Relaxed structures: BaPtGe3

In BaPtGe3, every Pt atom was replaced by Ni or Au. Each began in the structure of BaPtGe3, and the atoms and the lattice relaxed within its symmetry.

BaPtGe3 (I4mm), relaxed in r2SCAN (VASP):
{"group": "I4mm", "cell": {"a": 4.596, "c": 10.245}, "sites": [["Ba", "2a", 0, 0, 0.9999], ["Ge", "2a", 0, 0, 0.3991], ["Ge", "4b", 0, 0.5, 0.2541], ["Pt", "2a", 0, 0, 0.6486]]}

BaPtGe3 (I4mm), relaxed in PBEsol (VASP):
{"group": "I4mm", "cell": {"a": 4.553, "c": 10.173}, "sites": [["Ba", "2a", 0, 0, 0.9992], ["Ge", "2a", 0, 0, 0.4003], ["Ge", "4b", 0, 0.5, 0.2543], ["Pt", "2a", 0, 0, 0.6476]]}

BaPtGe3 (I4mm), relaxed in SOGGA11 (VASP):
{"group": "I4mm", "cell": {"a": 4.612, "c": 10.3}, "sites": [["Ba", "2a", 0, 0, 0.9994], ["Ge", "2a", 0, 0, 0.4004], ["Ge", "4b", 0, 0.5, 0.2534], ["Pt", "2a", 0, 0, 0.6491]]}

BaNiGe3 (I4mm), relaxed in SOGGA11 (VASP):
{"group": "I4mm", "cell": {"a": 4.528, "c": 10.304}, "sites": [["Ba", "2a", 0, 0, 0.9999], ["Ge", "2a", 0, 0, 0.4043], ["Ge", "4b", 0, 0.5, 0.2505], ["Ni", "2a", 0, 0, 0.6505]]}

BaAuGe3 (I4mm), relaxed in PBEsol (VASP):
{"group": "I4mm", "cell": {"a": 4.646, "c": 10.22}, "sites": [["Au", "2a", 0, 0, 0.6438], ["Ba", "2a", 0, 0, 0.0035], ["Ge", "2a", 0, 0, 0.3906], ["Ge", "4b", 0, 0.5, 0.2589]]}

BaAuGe3 (I4mm), relaxed in SOGGA11 (VASP):
{"group": "I4mm", "cell": {"a": 4.71, "c": 10.396}, "sites": [["Au", "2a", 0, 0, 0.6461], ["Ba", "2a", 0, 0, 0.0033], ["Ge", "2a", 0, 0, 0.3904], ["Ge", "4b", 0, 0.5, 0.2579]]}

BaNiGe3 (I4mm), held on the lattice of BaPtGe3, relaxed in r2SCAN (VASP):
{"group": "I4mm", "cell": {"a": 4.596, "c": 10.244}, "sites": [["Ba", "2a", 0, 0, 0.9993], ["Ge", "2a", 0, 0, 0.4048], ["Ge", "4b", 0, 0.5, 0.2484], ["Ni", "2a", 0, 0, 0.6548]]}

BaNiGe3 (I4mm), held on the lattice of BaPtGe3, relaxed in PBEsol (VASP):
{"group": "I4mm", "cell": {"a": 4.553, "c": 10.173}, "sites": [["Ba", "2a", 0, 0, 0.9983], ["Ge", "2a", 0, 0, 0.4078], ["Ge", "4b", 0, 0.5, 0.2481], ["Ni", "2a", 0, 0, 0.6534]]}

BaNiGe3 (I4mm), held on the lattice of BaPtGe3, relaxed in SOGGA11 (VASP):
{"group": "I4mm", "cell": {"a": 4.611, "c": 10.302}, "sites": [["Ba", "2a", 0, 0, 0.0002], ["Ge", "2a", 0, 0, 0.403], ["Ge", "4b", 0, 0.5, 0.2503], ["Ni", "2a", 0, 0, 0.6518]]}
